Relaxed structures: SiGe

One point defect at a time was put into strained SiGe: Ge-on-Si antisite (next to 1 Ge and 3 Si); Ge vacancy (next to 1 Ge and 3 Si); Si interstitial. The perfect cell has 32 atoms. Its lattice was held, and the atoms relaxed.

A neutral Ge-on-Si antisite (next to 1 Ge and 3 Si) in SiGe (R3m), under +0.5% of biaxial strain in the (0001) plane ({111} on the underlying cubic axes), 32-atom cell, relaxed in PBEsol:
{"group": "R3m", "cell": {"a": 15.75, "c": 9.584}, "sites": [["Ge", "3a", 0, 0, 0.2516], ["Ge", "3a", 0, 0, 0.9968], ["Ge", "9b", 0.0825, 0.1651, 0.6667], ["Ge", "9b", 0.1668, 0.3336, 0.5806], ["Ge", "9b", 0.169, 0.0845, 0.3347], ["Ge", "18c", 0.002, 0.2516, 0.0006], ["Si", "9b", 0.0837, 0.1674, 0.9165], ["Si", "9b", 0.1667, 0.3333, 0.3304], ["Si", "9b", 0.1687, 0.0843, 0.5848], ["Si", "18c", 0.0021, 0.2509, 0.2511]]}

A neutral Ge vacancy (next to 1 Ge and 3 Si) in SiGe (R3m), under +0.5% of biaxial strain in the (0001) plane ({111} on the underlying cubic axes), 32-atom cell, relaxed in PBEsol:
31
Lattice="0 0 -9.5836 -7.8748 4.5465 3.1945 7.8748 4.5465 3.1945" pbc="T T T"
Si 0 2.269 -5.626
Si -1.924 5.659 -5.576
Si 1.924 5.659 -5.576
Ge 0 2.301 -3.207
Ge -5.962 5.575 -3.209
Ge 5.962 5.575 -3.209
Si 0 9.089 -3.16
Ge -1.91 5.697 -3.139
Ge 1.91 5.697 -3.139
Si -1.979 3.415 -2.375
Si 1.979 3.415 -2.375
Ge -3.959 6.788 -2.366
Ge 3.959 6.788 -2.366
Si 0 6.901 -2.221
Ge -1.917 3.487 0.027
Ge 1.917 3.487 0.027
Si -3.95 6.805 0.035
Si 3.95 6.805 0.035
Si -1.887 7.78 0.695
Si 1.887 7.78 0.695
Si -1.925 1.158 0.782
Si 1.925 1.158 0.782
Si -3.947 4.553 0.765
Si 3.947 4.553 0.765
Ge 0 4.978 0.77
Ge -1.97 7.896 3.122
Ge 1.97 7.896 3.122
Si 0 4.545 3.192
Ge -3.941 4.573 3.189
Ge 3.941 4.573 3.189
Ge 0 9.063 3.993

A neutral Si interstitial in SiGe (R3m), under +0.5% of biaxial strain in the (0001) plane ({111} on the underlying cubic axes), 32-atom cell, relaxed in PBEsol:
33
Lattice="0 0 -9.5836 -7.8748 4.5465 3.1945 7.8748 4.5465 3.1945" pbc="T T T"
Si -1.785 1.031 -8.693
Si -7.756 4.478 -6.361
Si 0.09 4.488 -6.391
Ge 3.921 4.509 -6.395
Ge -1.872 1.081 -6.315
Si 0.112 2.25 -5.651
Ge -3.881 2.24 -5.567
Si -5.823 5.577 -5.63
Ge 0.107 2.289 -3.267
Ge -1.82 5.736 -3.291
Ge -5.845 5.603 -3.245
Ge 2.038 5.609 -3.239
Si -3.896 2.249 -3.149
Si 2.095 3.344 -2.478
Si -1.859 3.478 -2.536
Si -5.823 3.362 -2.407
Ge -3.853 6.74 -2.398
Si 0.133 6.801 -2.436
Si -2.477 1.43 -1.36
Ge 1.997 3.255 -0.096
Ge 0.1 6.807 -0.05
Ge -5.853 3.379 -0.021
Ge -1.945 3.443 -0.006
Si -3.842 6.771 -0.002
Si 3.933 4.418 0.658
Si -1.893 7.871 0.738
Ge -7.866 4.541 0.816
Si -3.913 4.546 0.764
Ge 0.111 4.513 0.796
Ge -3.839 4.524 3.15
Ge -1.929 7.856 3.122
Si -1.849 5.606 3.911
Si 1.981 5.662 3.959
